Relaxed structures: Hf2ZrNbO8

Biaxial strain was applied to Hf2ZrNbO8 in the (010) plane. Positive strain is tensile. Indices refer to the conventional cell of the ordered crystal (Amm2). On the tetragonal axes of the simpler crystal in which Nb and Zr aren't told apart, (010) is of the type {100}. The atoms and the rest of the lattice relaxed, so that the only stress is the imposed one.

Hf2ZrNbO8 (Amm2), -0.5% biaxial strain in the (010) plane, relaxed in PBEsol (VASP):
{"group": "Amm2", "cell": {"a": 3.538, "b": 7.141, "c": 10.154}, "sites": [["Hf", "4e", 0.5, 0.2469, 0.749], ["Nb", "2a", 0, 0, 0.4981], ["O", "2b", 0.5, 0, 0.1501], ["O", "2b", 0.5, 0, 0.403], ["O", "2b", 0.5, 0, 0.6452], ["O", "2b", 0.5, 0, 0.8944], ["O", "4d", 0, 0.2458, 0.6022], ["O", "4d", 0, 0.247, 0.3528], ["Zr", "2a", 0, 0, 0.0011]]}

Hf2ZrNbO8 (Amm2), +0.5% biaxial strain in the (010) plane, relaxed in PBEsol (VASP):
{"group": "Amm2", "cell": {"a": 3.574, "b": 7.084, "c": 10.256}, "sites": [["Hf", "4e", 0.5, 0.2469, 0.7497], ["Nb", "2a", 0, 0, 0.4974], ["O", "2b", 0.5, 0, 0.1511], ["O", "2b", 0.5, 0, 0.4052], ["O", "2b", 0.5, 0, 0.6469], ["O", "2b", 0.5, 0, 0.8968], ["O", "4d", 0, 0.2455, 0.6009], ["O", "4d", 0, 0.2473, 0.3504], ["Zr", "2a", 0, 0, 0.0005]]}

Hf2ZrNbO8 (Amm2), +1% biaxial strain in the (010) plane, relaxed in PBEsol (VASP):
{"group": "Amm2", "cell": {"a": 3.592, "b": 7.055, "c": 10.307}, "sites": [["Hf", "4e", 0.5, 0.2469, 0.7501], ["Nb", "2a", 0, 0, 0.4969], ["O", "2b", 0.5, 0, 0.1517], ["O", "2b", 0.5, 0, 0.4061], ["O", "2b", 0.5, 0, 0.6477], ["O", "2b", 0.5, 0, 0.8979], ["O", "4d", 0, 0.2453, 0.6003], ["O", "4d", 0, 0.2475, 0.3493], ["Zr", "2a", 0, 0, 0.0002]]}

Hf2ZrNbO8 (Amm2), +1% biaxial strain in the (010) plane, other dimensions held, relaxed in PBEsol (VASP):
{"group": "Amm2", "cell": {"a": 3.592, "b": 7.112, "c": 10.307}, "sites": [["Hf", "4e", 0.5, 0.2468, 0.7498], ["Nb", "2a", 0, 0, 0.4973], ["O", "2b", 0.5, 0, 0.1525], ["O", "2b", 0.5, 0, 0.4066], ["O", "2b", 0.5, 0, 0.6485], ["O", "2b", 0.5, 0, 0.8982], ["O", "4d", 0, 0.2453, 0.5995], ["O", "4d", 0, 0.2476, 0.349], ["Zr", "2a", 0, 0, 0.0004]]}
